Relaxed structures: Ni2Ge

Shear strain was applied to Ni2Ge between [010] and [001]. The strain is the decrease of the right angle between them, in hundredths of a radian. Only the atoms relaxed in the strained cells.

Ni2Ge (Pnma), +2.25% shear strain between [010] and [001], relaxed in PBE (VASP):
{"group": "P2_1/c", "cell": {"a": 3.84, "b": 5.157, "c": 8.149, "beta": 116.82}, "sites": [["Ge", "4e", 0.137, 0.7119, 0.3862], ["Ni", "4e", 0.1936, 0.1708, 0.4404], ["Ni", "4e", 0.4538, 0.5446, 0.7069]]}

Ni2Ge (Pnma), +4.5% shear strain between [010] and [001], relaxed in PBE (VASP):
{"group": "P2_1/c", "cell": {"a": 3.841, "b": 5.157, "c": 8.073, "beta": 115.8}, "sites": [["Ge", "4e", 0.1369, 0.7119, 0.3852], ["Ni", "4e", 0.1976, 0.1704, 0.4412], ["Ni", "4e", 0.4496, 0.5454, 0.7058]]}

Ni2Ge (Pnma), +6.75% shear strain between [010] and [001], relaxed in PBE (VASP):
{"group": "P2_1/c", "cell": {"a": 3.842, "b": 5.157, "c": 7.997, "beta": 114.77}, "sites": [["Ge", "4e", 0.1364, 0.7118, 0.384], ["Ni", "4e", 0.202, 0.1697, 0.4424], ["Ni", "4e", 0.4447, 0.5467, 0.7041]]}
